Relaxed structures: BaSrTi2O6

In BaSrTi2O6, one Ti atom in 6 (site 1 of 2) was replaced by Sc or Fe. All runs used one cell of 30 atoms, in which the atoms and the lattice relaxed.

Sc substituting for Ti (site 1 of 2) in BaSrTi2O6 (Cm), 1 in 6, relaxed in PBEsol (VASP):
30
Lattice="-5.6149 0 -0.0063 0.0231 0 -7.9397 2.8074 -8.4217 0.0032" pbc="T T T"
O -2.832 -5.599 -7.872
Ba 0.006 -5.608 -7.927
Ba -2.801 -2.814 -7.931
O -0.025 -2.822 -7.869
Ba 0.01 0 -7.916
O -2.842 0 -7.817
O -1.461 -6.995 -5.862
Ti -2.753 -5.611 -5.946
O -1.456 -4.21 -5.877
O 1.351 -4.212 -5.874
Ti 0.054 -2.811 -5.943
O -4.268 -1.427 -5.865
Ti -2.736 0 -5.893
O 1.374 -7.018 -5.845
O -1.433 -1.404 -5.848
Sr 0.007 -5.611 -3.972
O -2.851 -5.55 -3.954
O -0.043 -2.872 -3.951
Sr -2.801 -2.811 -3.976
Sr -5.591 0 -3.977
O -2.897 0 -4.012
Ti -2.829 -5.611 -2.056
Ti -0.022 -2.811 -2.053
O -1.488 -6.948 -2.015
O 1.423 -6.949 -2.023
O -1.438 -4.211 -1.99
O 1.369 -4.21 -1.987
O -4.295 -1.474 -2.018
O -1.384 -1.472 -2.026
Sc -2.829 0 -1.981

Fe substituting for Ti (site 1 of 2) in BaSrTi2O6 (Cm), 1 in 6, spin-polarized, relaxed in PBEsol (VASP):
30
Lattice="-5.5298 0 -0.0111 0.0158 0 -7.8317 2.7649 -8.2938 0.0056" pbc="T T T"
Ba -0.014 -5.555 -7.825
O -2.782 -5.532 -7.823
O -0.017 -2.762 -7.817
Ba -2.779 -2.739 -7.831
Ba -0.016 0 -7.825
O -1.401 -6.917 -5.804
O 1.353 -6.916 -5.801
Ti -2.778 -5.528 -5.828
O -1.406 -4.148 -5.794
O 1.359 -4.146 -5.789
Ti -0.014 -2.766 -5.822
O -4.166 -1.377 -5.81
O -1.412 -1.378 -5.807
Ti -2.781 0 -5.729
O -2.794 -5.548 -3.898
Sr -0.019 -5.536 -3.868
Sr -2.784 -2.757 -3.874
O -0.029 -2.745 -3.892
O -2.789 0 -3.86
Sr -0.023 0 -3.853
O -1.383 -6.943 -2.004
O 1.327 -6.945 -1.997
Ti -2.789 -5.555 -1.975
O -1.414 -4.148 -2.003
O 1.351 -4.146 -1.997
Ti -0.024 -2.739 -1.97
O -4.148 -1.351 -2.01
O -1.438 -1.348 -2.003
Fe -2.792 0 -1.94
O -2.798 0 -0.09
